Crystal record: Cu4Ag2PdIn3Sn2 (Pm)

This crystal was derived from Au4Ag3In3Sn2 (R3m; itself made from AuIn2 by substitution) by replacing Au by Cu, then replacing 33.3% of the Ag by Pd in an ordered pattern.

The geometry is from r2SCAN (500 eV cutoff) under symmetry constraints. Single-point runs followed with the hybrid HSE06.

Computing times, on virtual CPUs of a shared AMD EPYC server
Method | k-points | One run
r2SCAN | 10×6×3 | 7.5 min on 8 CPUs
HSE06 | 10×6×3 | 4.9 min on 16 CPUs
One run is the wall time to compute the 24-atom cell from scratch, at fixed geometry with those k-points, plus any analysis of its bands, orbitals and charges, which differs between methods.

HSE06 tends to make a metal's bands too wide and its moments too large, so a GGA is often nearer to measurement. The density of states is a broadened average over interpolated bands, and can be 20% or more from the value at the Fermi level itself. The k-mesh alone changes the proportions of a cell here by 4.8%, so axial ratios and single lattice constants are uncertain by about that much.

The crystal is monoclinic (Pm). Its primitive cell in fractional coordinates:
a, b, c = 4.389, 7.587, 14.206 Å; α, β, γ = 99.72°, 90°, 90°
Pd 0.5 0.9346 0.3138
Pd 0 0.5663 0.689
Ag 0 0.4379 0.3232
Ag 0.5 0.0637 0.6792
Ag 0 0.1839 0.5592
Ag 0.5 0.6863 0.5606
In 0 0.8156 0.4388
In 0.5 0.3124 0.4431
In 0 0.3087 0.9297
In 0.5 0.8145 0.9308
In 0 0.9272 0.7874
In 0.5 0.4336 0.7834
Sn 0 0.0668 0.2189
Sn 0.5 0.5744 0.2125
Sn 0 0.6845 0.0611
Sn 0.5 0.1877 0.0633
Cu 0 0.0028 0.0082
Cu 0.5 0.5011 0.0025
Cu 0 0.7455 0.2507
Cu 0.5 0.2505 0.2522
Cu 0.5 0.9964 0.4965
Cu 0 0.5041 0.5093
Cu 0 0.2505 0.7435
Cu 0.5 0.7509 0.7432

Method | Formation energy (eV/atom) | Volume per atom (Å³) | Density of states within 0.4 eV of E_F (states/eV per atom)
r2SCAN | 0.025 | 19.43 | 0.35
HSE06 | n/a | n/a | 0.30

It has no band gap in r2SCAN. It has none in HSE06 either.

At 0 K, the machine-learned potential PET-OMAD-S finds almost no stiffness against one strain. In r2SCAN it is unstable against its elements.